Relaxed structures: Au4Ag3

In Au4Ag3, every Ag atom was replaced by Li, Mg, Cu or Hg. Each began in the structure of Au4Ag3, and the atoms and the lattice relaxed within its symmetry.

Au4Ag3 (Immm), relaxed in PBEsol:
{"group": "Immm", "cell": {"a": 2.853, "b": 4.098, "c": 20.134}, "sites": [["Ag", "2a", 0, 0, 0], ["Ag", "4i", 0, 0, 0.1428], ["Au", "4i", 0, 0, 0.2863], ["Au", "4i", 0, 0, 0.4288]]}

Au4Ag3 (Immm), relaxed in HSE06:
{"group": "Immm", "cell": {"a": 2.889, "b": 4.178, "c": 20.372}, "sites": [["Ag", "2a", 0, 0, 0], ["Ag", "4i", 0, 0, 0.143], ["Au", "4i", 0, 0, 0.2861], ["Au", "4i", 0, 0, 0.4288]]}

Au4Li3 (Immm), relaxed in PBEsol:
{"group": "Immm", "cell": {"a": 2.8, "b": 3.772, "c": 20.095}, "sites": [["Au", "4i", 0, 0, 0.2912], ["Au", "4i", 0, 0, 0.4304], ["Li", "2a", 0, 0, 0], ["Li", "4i", 0, 0, 0.145]]}

Au4Li3 (Immm), relaxed in HSE06:
{"group": "Immm", "cell": {"a": 2.841, "b": 3.783, "c": 20.401}, "sites": [["Au", "4i", 0, 0, 0.2914], ["Au", "4i", 0, 0, 0.4303], ["Li", "2a", 0, 0, 0], ["Li", "4i", 0, 0, 0.1455]]}

Au4Mg3 (started in Immm), relaxed in PBEsol:
{"group": "I4/mmm", "cell": {"a": 3.395, "c": 20.952}, "sites": [["Au", "4e", 0, 0, 0.2881], ["Au", "4e", 0, 0, 0.4284], ["Mg", "2a", 0, 0, 0], ["Mg", "4e", 0, 0, 0.1469]]}

Au4Mg3 (Immm), relaxed in HSE06:
{"group": "Immm", "cell": {"a": 3.407, "b": 3.41, "c": 21.292}, "sites": [["Au", "4i", 0, 0, 0.2884], ["Au", "4i", 0, 0, 0.4282], ["Mg", "2a", 0, 0, 0], ["Mg", "4i", 0, 0, 0.1466]]}

Au4Cu3 (Immm), relaxed in PBEsol:
{"group": "Immm", "cell": {"a": 2.801, "b": 3.549, "c": 20.615}, "sites": [["Au", "4i", 0, 0, 0.2925], ["Au", "4i", 0, 0, 0.4308], ["Cu", "2a", 0, 0, 0], ["Cu", "4i", 0, 0, 0.1391]]}

Au4Cu3 (Immm), relaxed in HSE06:
{"group": "Immm", "cell": {"a": 2.824, "b": 3.663, "c": 20.627}, "sites": [["Au", "4i", 0, 0, 0.2919], ["Au", "4i", 0, 0, 0.4307], ["Cu", "2a", 0, 0, 0], ["Cu", "4i", 0, 0, 0.1398]]}

Au4Hg3 (Immm), unstable to distortion according to a learned potential, relaxed in PBEsol:
{"group": "Immm", "cell": {"a": 3.093, "b": 4.084, "c": 20.546}, "sites": [["Au", "4i", 0, 0, 0.2863], ["Au", "4i", 0, 0, 0.4287], ["Hg", "2a", 0, 0, 0], ["Hg", "4i", 0, 0, 0.1461]]}

Au4Hg3 (Immm), unstable to distortion according to a learned potential, relaxed in HSE06 (doubtful: it relaxed to a cell whose proportions differ from the given one's by over 8%):
{"group": "Immm", "cell": {"a": 3.02, "b": 4.254, "c": 20.883}, "sites": [["Au", "4i", 0, 0, 0.2862], ["Au", "4i", 0, 0, 0.4283], ["Hg", "2a", 0, 0, 0], ["Hg", "4i", 0, 0, 0.1465]]}

Au4Mg3 (Immm), held on the lattice of Au4Ag3, relaxed in r2SCAN:
{"group": "Immm", "cell": {"a": 2.879, "b": 4.156, "c": 20.358}, "sites": [["Au", "4i", 0, 0, 0.2888], ["Au", "4i", 0, 0, 0.4293], ["Mg", "2a", 0, 0, 0], ["Mg", "4i", 0, 0, 0.1481]]}

Au4Mg3 (Immm), held on the lattice of Au4Ag3, relaxed in PBEsol:
{"group": "Immm", "cell": {"a": 2.853, "b": 4.098, "c": 20.134}, "sites": [["Au", "4i", 0, 0, 0.2884], ["Au", "4i", 0, 0, 0.4293], ["Mg", "2a", 0, 0, 0], ["Mg", "4i", 0, 0, 0.1478]]}

Au4Mg3 (Immm), held on the lattice of Au4Ag3, relaxed in HSE06:
{"group": "Immm", "cell": {"a": 2.889, "b": 4.177, "c": 20.377}, "sites": [["Au", "4i", 0, 0, 0.2885], ["Au", "4i", 0, 0, 0.4293], ["Mg", "2a", 0, 0, 0], ["Mg", "4i", 0, 0, 0.1484]]}
